Relaxed structures: MoO3

One point defect at a time was put into MoO3: O vacancy (site 2 of 3); Mo vacancy. The perfect cell has 32 atoms. Its lattice was held, and the atoms relaxed.

A neutral O vacancy (site 2 of 3) in MoO3 (P21/m), 32-atom cell, spin-polarized, relaxed in r2SCAN+rVV10:
31
Lattice="-7.3539 0 0 -3.6769 6.1741 3.7764 3.6769 1.8053 -7.5996" pbc="T T T"
O -1.04 1.893 -6.544
O 2.878 1.893 -6.544
Mo -4.586 3.55 -6.346
Mo -0.929 3.55 -6.346
O 0.919 3.988 -5.885
O -4.425 3.293 -4.205
O -1.091 3.293 -4.205
O -6.435 5.619 -3.451
O -2.758 5.627 -3.438
O -4.594 1.028 -2.77
O -0.922 1.028 -2.77
Mo -4.578 2.684 -2.565
Mo -0.937 2.684 -2.565
O -6.435 3.154 -2.267
O -2.758 3.086 -2.009
O -4.594 4.88 -1.701
O -0.921 4.88 -1.701
Mo -6.435 5.312 -1.266
Mo -2.758 5.327 -1.272
O -6.435 6.958 -1.024
O -2.758 6.983 -1.047
O -4.748 2.393 -0.36
O -0.767 2.393 -0.36
O -2.758 4.687 0.349
O -6.435 4.698 0.368
O -8.233 3.916 2.1
O -4.637 3.916 2.1
Mo -2.758 4.362 2.501
Mo -6.435 4.46 2.538
O -10.112 6.02 2.672
O -6.435 6.116 2.763

A neutral O vacancy (site 2 of 3) in MoO3 (P21/m), 32-atom cell, spin-polarized, relaxed in rVV10:
31
Lattice="-7.4308 0 0 -3.7154 6.3319 3.8367 3.7154 1.8225 -7.6738" pbc="T T T"
O -1.042 1.91 -6.601
O 2.9 1.91 -6.601
Mo -4.65 3.584 -6.374
Mo -0.923 3.584 -6.374
O 0.929 4.009 -5.967
O -4.451 3.356 -4.245
O -1.122 3.356 -4.245
O -6.502 5.739 -3.489
O -2.787 5.778 -3.46
O -4.64 1.062 -2.786
O -0.933 1.062 -2.786
Mo -4.625 2.738 -2.568
Mo -0.948 2.738 -2.568
O -6.502 3.222 -2.318
O -2.787 3.149 -2.016
O -4.643 4.979 -1.69
O -0.93 4.979 -1.69
Mo -6.502 5.447 -1.288
Mo -2.787 5.458 -1.288
O -6.502 7.112 -1.026
O -2.787 7.131 -1.028
O -4.818 2.437 -0.33
O -0.755 2.437 -0.33
O -6.502 4.822 0.382
O -2.787 4.8 0.368
O -8.314 4.013 2.139
O -4.69 4.013 2.139
Mo -2.787 4.503 2.511
Mo -6.502 4.611 2.559
O -10.217 6.175 2.732
O -6.502 6.284 2.816

A neutral Mo vacancy in MoO3 (P21/m), 32-atom cell, relaxed in r2SCAN+rVV10:
31
Lattice="-7.3539 0 0 -3.6769 6.1741 3.7764 3.6769 1.8053 -7.5996" pbc="T T T"
O 2.625 1.878 -6.624
Mo 2.518 3.54 -6.365
O -2.646 3.945 -5.994
O 0.843 4.03 -6.015
O -4.495 3.273 -4.314
O -0.903 3.143 -4.044
O -6.375 5.44 -3.478
O -2.76 5.497 -3.463
O -4.536 1.013 -2.842
O -0.901 0.862 -2.681
Mo -4.529 2.678 -2.688
Mo -0.866 2.527 -2.473
O -6.301 2.991 -2.065
O -2.779 3.001 -2.037
O -4.557 4.73 -1.677
O -0.873 4.843 -1.694
Mo -6.389 5.272 -1.294
Mo -2.717 5.267 -1.292
O -6.305 6.937 -1.203
O -2.831 6.926 -1.13
O -0.834 2.412 -0.352
O -4.613 2.277 0.271
O -2.715 4.706 0.355
O -6.404 4.768 0.38
O -5.492 1.554 0.723
O -8.205 3.814 2.059
O -4.608 4.323 2.24
Mo -2.769 4.331 2.517
Mo -6.465 4.473 2.565
O -9.815 5.954 2.789
O -6.767 6.073 2.932

A neutral Mo vacancy in MoO3 (P21/m), 32-atom cell, relaxed in rVV10:
31
Lattice="-7.4308 0 0 -3.7154 6.3319 3.8367 3.7154 1.8225 -7.6738" pbc="T T T"
O 2.666 1.93 -6.701
O -1.755 3.226 -6.73
Mo -4.847 3.615 -6.435
O -2.75 4.083 -6.069
O 0.877 4.123 -6.022
O -4.588 3.336 -4.341
O -0.908 3.23 -4.1
O -6.452 5.586 -3.505
O -2.782 5.624 -3.497
O -4.605 1.05 -2.844
O -0.905 0.907 -2.737
Mo -4.6 2.74 -2.698
Mo -0.885 2.592 -2.512
O -6.388 3.064 -2.058
O -2.823 3.076 -2.066
O -4.617 4.859 -1.693
O -0.894 4.975 -1.707
Mo -6.469 5.421 -1.308
Mo -2.758 5.408 -1.308
O -6.389 7.11 -1.205
O -2.861 7.091 -1.149
O -0.913 2.472 -0.382
O -4.536 2.014 0.424
O -2.746 4.848 0.365
O -6.481 4.911 0.384
O -8.302 3.94 2.081
O -4.641 4.418 2.236
Mo -2.78 4.478 2.547
Mo -6.511 4.572 2.575
O -9.933 6.126 2.858
O -6.79 6.202 2.938
